Relaxed structures: Fe3CoSi4

In Fe3CoSi4, one Fe atom in 12 was replaced by Cu or Au. All runs used one cell of 32 atoms, in which the atoms and the lattice relaxed.

Cu substituting for Fe in Fe3CoSi4 (R3), 1 in 12, spin-polarized, relaxed in PBEsol:
32
Lattice="0.0064 7.192 2.5439 6.2509 3.6082 -2.5628 -6.2329 3.5905 -2.5438" pbc="T T T"
Co 3.13 5.395 -3.674
Co 0.012 10.811 -3.685
Co -3.136 5.397 -3.64
Si 0.093 7.188 -3.433
Fe 0.691 5.012 -2.561
Cu -2.168 7.723 -2.581
Fe 1.578 8.895 -2.553
Si -3.693 3.921 -1.776
Si 2.509 3.907 -1.816
Si 4.724 5.675 -1.848
Si -4.104 6.635 -1.778
Si 2.15 6.621 -1.76
Si -0.516 9.384 -1.776
Si 1.58 11.031 -1.799
Si -0.996 12.048 -1.787
Si -1.543 5.582 -1.742
Co 0.007 7.213 -1.158
Si 0.008 3.59 -0.863
Si -3.149 9.004 -0.837
Si 3.156 8.996 -0.847
Fe 0.702 1.402 -0.014
Fe -2.258 4.091 0.007
Fe 1.539 5.252 0.002
Fe -2.454 6.791 -0.017
Fe 3.854 6.781 -0.02
Fe -5.367 9.47 -0.01
Fe 0.885 9.475 -0.001
Fe -1.564 10.679 -0.007
Fe 4.699 10.718 0.012
Si 1.588 7.411 0.742
Si -0.984 8.407 0.744
Si -0.583 5.747 0.76

Au substituting for Fe in Fe3CoSi4 (R3), 1 in 12, spin-polarized, relaxed in PBEsol:
32
Lattice="0.0074 7.2406 2.5638 6.2988 3.6342 -2.5849 -6.2783 3.6138 -2.5635" pbc="T T T"
Co -3.168 5.41 -3.704
Co 3.157 5.439 -3.701
Co -0.003 10.889 -3.703
Si 0.156 7.224 -3.467
Fe 0.699 5.044 -2.581
Au -2.227 7.733 -2.581
Fe 1.592 8.946 -2.566
Si 2.512 3.901 -1.953
Si 4.778 5.744 -1.92
Si -3.706 3.974 -1.789
Si -4.235 6.633 -1.756
Si 2.177 6.658 -1.778
Si -0.487 9.503 -1.781
Si 1.599 11.117 -1.838
Si -0.999 12.14 -1.794
Si -1.466 5.553 -1.676
Co 0.031 7.26 -1.155
Si 0.035 3.603 -0.867
Si 3.171 9.031 -0.868
Si -3.206 9.171 -0.797
Fe 0.694 1.403 -0.019
Fe -2.273 4.117 0.004
Fe 1.544 5.31 0.007
Fe -2.46 6.826 0.016
Fe 3.875 6.846 -0.019
Fe -5.402 9.537 -0.003
Fe 0.89 9.543 -0.007
Fe -1.567 10.751 -0.011
Fe 4.742 10.79 -0.022
Si 1.571 7.472 0.745
Si -0.994 8.473 0.736
Si -0.586 5.778 0.794

Au substituting for Fe in Fe3CoSi4 (R3), 1 in 12, spin-polarized, relaxed in r2SCAN:
32
Lattice="-0.0059 7.2708 2.5592 6.2982 3.6418 -2.5918 -6.2919 3.645 -2.5719" pbc="T T T"
Co -3.165 5.453 -3.727
Co 3.147 5.469 -3.715
Co -0.016 10.925 -3.725
Si 0.169 7.239 -3.457
Fe 0.696 5.069 -2.586
Au -2.257 7.769 -2.578
Fe 1.574 8.995 -2.591
Si 2.501 3.921 -1.968
Si 4.758 5.771 -1.94
Si 1.576 11.171 -1.855
Si -3.723 4.008 -1.793
Si -4.262 6.657 -1.775
Si 2.167 6.693 -1.795
Si -0.502 9.553 -1.792
Si -1.01 12.182 -1.811
Si -1.473 5.574 -1.677
Co 0.003 7.291 -1.163
Si 0.02 3.622 -0.881
Si 3.136 9.037 -0.882
Si -3.237 9.255 -0.803
Fe 0.656 1.402 -0.017
Fe -2.275 4.139 0
Fe 1.55 5.343 -0.004
Fe -2.434 6.866 0.048
Fe 3.86 6.864 -0.024
Fe -5.429 9.587 -0.012
Fe 0.888 9.583 -0.019
Fe -1.596 10.808 -0.027
Fe 4.73 10.837 -0.038
Si 1.545 7.502 0.745
Si -1.009 8.565 0.701
Si -0.587 5.771 0.789
